Relaxed structures: AlW2Mo3

Biaxial strain was applied to AlW2Mo3 in the (100) plane. Positive strain is tensile. Indices refer to the conventional cell of the ordered crystal (Pm). On the hexagonal axes of the simpler crystal in which Mo and Al aren't told apart, (100) is of the type {0001}. The atoms and the rest of the lattice relaxed, so that the only stress is the imposed one.

AlW2Mo3 (Pm), relaxed in r2SCAN (VASP):
{"group": "Pm", "cell": {"a": 2.735, "b": 4.448, "c": 7.704, "beta": 90.59}, "sites": [["Al", "1a", 0.0011, 0, 0.9999], ["Mo", "1a", 0.3338, 0, 0.3344], ["Mo", "1b", 0.3578, 0.5, 0.8335], ["Mo", "1b", 0.9997, 0.5, 0.5], ["W", "1a", 0.6652, 0, 0.6639], ["W", "1b", 0.6423, 0.5, 0.1683]]}

AlW2Mo3 (Pm), relaxed in PBEsol (VASP):
{"group": "Pm", "cell": {"a": 2.719, "b": 4.418, "c": 7.667, "beta": 90.71}, "sites": [["Al", "1a", 0.0031, 0, 0.9999], ["Mo", "1a", 0.3314, 0, 0.335], ["Mo", "1b", 0.3579, 0.5, 0.833], ["Mo", "1b", 0.9991, 0.5, 0.5], ["W", "1a", 0.6669, 0, 0.6637], ["W", "1b", 0.6414, 0.5, 0.1684]]}

AlW2Mo3 (Pm), -1% biaxial strain in the (100) plane, relaxed in r2SCAN (VASP):
{"group": "Pm", "cell": {"a": 2.758, "b": 4.403, "c": 7.627, "beta": 90.51}, "sites": [["Al", "1a", 0.0015, 0, 0.9999], ["Mo", "1a", 0.334, 0, 0.3343], ["Mo", "1b", 0.357, 0.5, 0.8336], ["Mo", "1b", 0.9996, 0.5, 0.5], ["W", "1a", 0.6649, 0, 0.6641], ["W", "1b", 0.643, 0.5, 0.1681]]}

AlW2Mo3 (Pm), -1% biaxial strain in the (100) plane, relaxed in PBEsol (VASP):
{"group": "Pm", "cell": {"a": 2.742, "b": 4.374, "c": 7.591, "beta": 90.63}, "sites": [["Al", "1a", 0.0035, 0, 0], ["Mo", "1a", 0.3316, 0, 0.335], ["Mo", "1b", 0.3569, 0.5, 0.8331], ["Mo", "1b", 0.999, 0.5, 0.5], ["W", "1a", 0.6667, 0, 0.6638], ["W", "1b", 0.6422, 0.5, 0.1681]]}

AlW2Mo3 (Pm), +1% biaxial strain in the (100) plane, relaxed in r2SCAN (VASP):
{"group": "Pm", "cell": {"a": 2.714, "b": 4.492, "c": 7.781, "beta": 90.68}, "sites": [["Al", "1a", 0.0008, 0, 0.9999], ["Mo", "1a", 0.3335, 0, 0.3344], ["Mo", "1b", 0.3588, 0.5, 0.8335], ["Mo", "1b", 0.9998, 0.5, 0.5], ["W", "1a", 0.6657, 0, 0.6637], ["W", "1b", 0.6414, 0.5, 0.1685]]}

AlW2Mo3 (Pm), +1% biaxial strain in the (100) plane, relaxed in PBEsol (VASP):
{"group": "Pm", "cell": {"a": 2.698, "b": 4.462, "c": 7.744, "beta": 90.82}, "sites": [["Al", "1a", 0.0027, 0, 0.9999], ["Mo", "1a", 0.3313, 0, 0.3351], ["Mo", "1b", 0.3589, 0.5, 0.8329], ["Mo", "1b", 0.9993, 0.5, 0.5], ["W", "1a", 0.6672, 0, 0.6635], ["W", "1b", 0.6406, 0.5, 0.1686]]}

AlW2Mo3 (Pm), +2% biaxial strain in the (100) plane, relaxed in r2SCAN (VASP):
{"group": "Pm", "cell": {"a": 2.695, "b": 4.537, "c": 7.858, "beta": 90.8}, "sites": [["Al", "1a", 0.0005, 0, 0.9999], ["Mo", "1a", 0.333, 0, 0.3345], ["Mo", "1b", 0.3599, 0.5, 0.8335], ["Mo", "1b", 0.9999, 0.5, 0.5001], ["W", "1a", 0.6663, 0, 0.6634], ["W", "1b", 0.6404, 0.5, 0.1686]]}

AlW2Mo3 (Pm), +2% biaxial strain in the (100) plane, relaxed in PBEsol (VASP):
{"group": "Pm", "cell": {"a": 2.678, "b": 4.506, "c": 7.821, "beta": 90.94}, "sites": [["Al", "1a", 0.0023, 0, 0], ["Mo", "1a", 0.331, 0, 0.3352], ["Mo", "1b", 0.3601, 0.5, 0.8329], ["Mo", "1b", 0.9994, 0.5, 0.5], ["W", "1a", 0.6676, 0, 0.6632], ["W", "1b", 0.6396, 0.5, 0.1688]]}

AlW2Mo3 (Pm), +2% biaxial strain in the (100) plane, other dimensions held, relaxed in r2SCAN (VASP):
{"group": "Pm", "cell": {"a": 2.735, "b": 4.537, "c": 7.858, "beta": 90.61}, "sites": [["Al", "1a", 0.9996, 0, 0.9998], ["Mo", "1a", 0.3348, 0, 0.3349], ["Mo", "1b", 0.3594, 0.5, 0.833], ["Mo", "1b", 0.9995, 0.5, 0.5], ["W", "1a", 0.665, 0, 0.6629], ["W", "1b", 0.6416, 0.5, 0.1693]]}

AlW2Mo3 (Pm), +2% biaxial strain in the (100) plane, other dimensions held, relaxed in PBEsol (VASP):
{"group": "Pm", "cell": {"a": 2.719, "b": 4.506, "c": 7.821, "beta": 90.73}, "sites": [["Al", "1a", 0.0016, 0, 0.9999], ["Mo", "1a", 0.3327, 0, 0.3356], ["Mo", "1b", 0.3594, 0.5, 0.8323], ["Mo", "1b", 0.999, 0.5, 0.5], ["W", "1a", 0.6665, 0, 0.6627], ["W", "1b", 0.6409, 0.5, 0.1695]]}
